Relaxed structures: ScCo2Sn

The Sc and Sn atoms of ScCo2Sn were arranged in different patterns on the sites that they share. All patterns used one cell of 16 atoms with 8 of these sites, and the atoms and the lattice relaxed.

ScCo2Sn (Fm-3m), spin-polarized, relaxed in PBEsol (VASP):
{"group": "Fm-3m", "cell": {"a": 6.119}, "sites": [["Co", "8c", 0.25, 0.25, 0.25], ["Sc", "4a", 0, 0, 0], ["Sn", "4b", 0, 0, 0.5]]}

ScCo2Sn (Fm-3m), spin-polarized, relaxed in LDA (our DFT code):
{"group": "Fm-3m", "cell": {"a": 6.048}, "sites": [["Co", "8c", 0.25, 0.25, 0.25], ["Sc", "4a", 0, 0, 0], ["Sn", "4b", 0, 0, 0.5]]}

ScCo2Sn (P4/mmm), P4/mmm order with 67% unlike pairs, spin-polarized, relaxed in PBEsol (VASP):
{"group": "P4/mmm", "cell": {"a": 4.253, "c": 3.191}, "sites": [["Co", "2e", 0, 0.5, 0.5], ["Sc", "1a", 0, 0, 0], ["Sn", "1c", 0.5, 0.5, 0]]}

ScCo2Sn (P4/mmm), P4/mmm order with 67% unlike pairs, spin-polarized, relaxed in LDA (our DFT code) (doubtful):
{"group": "P4/mmm", "cell": {"a": 4.175, "c": 3.193}, "sites": [["Co", "2e", 0, 0.5, 0.5], ["Sc", "1a", 0, 0, 0], ["Sn", "1c", 0.5, 0.5, 0]]}

ScCo2Sn (P4/mmm), P4/mmm order with 67% unlike pairs, spin-polarized, relaxed in r2SCAN (our DFT code) (doubtful):
{"group": "P4/mmm", "cell": {"a": 4.325, "c": 3.201}, "sites": [["Co", "2e", 0, 0.5, 0.5], ["Sc", "1a", 0, 0, 0], ["Sn", "1c", 0.5, 0.5, 0]]}

ScCo2Sn (Pm-3m), spin-polarized, relaxed in LDA (our DFT code) (doubtful):
{"group": "Pm-3m", "cell": {"a": 6.079}, "sites": [["Co", "8g", 0.2513, 0.2513, 0.2513], ["Sc", "1a", 0, 0, 0], ["Sc", "3d", 0, 0, 0.5], ["Sn", "1b", 0.5, 0.5, 0.5], ["Sn", "3c", 0, 0.5, 0.5]]}

ScCo2Sn (Pm-3m), spin-polarized, relaxed in r2SCAN (our DFT code) (doubtful):
{"group": "Pm-3m", "cell": {"a": 6.237}, "sites": [["Co", "8g", 0.2536, 0.2536, 0.2536], ["Sc", "1a", 0, 0, 0], ["Sc", "3d", 0, 0, 0.5], ["Sn", "1b", 0.5, 0.5, 0.5], ["Sn", "3c", 0, 0.5, 0.5]]}

ScCo2Sn (P4/mmm), P4/mmm order with 33% unlike pairs, spin-polarized, relaxed in PBEsol (VASP):
{"group": "P4/mmm", "cell": {"a": 3.139, "c": 5.956}, "sites": [["Co", "2h", 0.5, 0.5, 0.2566], ["Sc", "1a", 0, 0, 0], ["Sn", "1b", 0, 0, 0.5]]}

ScCo2Sn (P4/mmm), P4/mmm order with 33% unlike pairs, spin-polarized, relaxed in LDA (our DFT code) (doubtful):
{"group": "P4/mmm", "cell": {"a": 3.114, "c": 5.813}, "sites": [["Co", "2h", 0.5, 0.5, 0.2566], ["Sc", "1a", 0, 0, 0], ["Sn", "1b", 0, 0, 0.5]]}

ScCo2Sn (P4/mmm), P4/mmm order with 33% unlike pairs, spin-polarized, relaxed in r2SCAN (our DFT code) (doubtful):
{"group": "P4/mmm", "cell": {"a": 3.166, "c": 6.08}, "sites": [["Co", "2h", 0.5, 0.5, 0.2579], ["Sc", "1a", 0, 0, 0], ["Sn", "1b", 0, 0, 0.5]]}
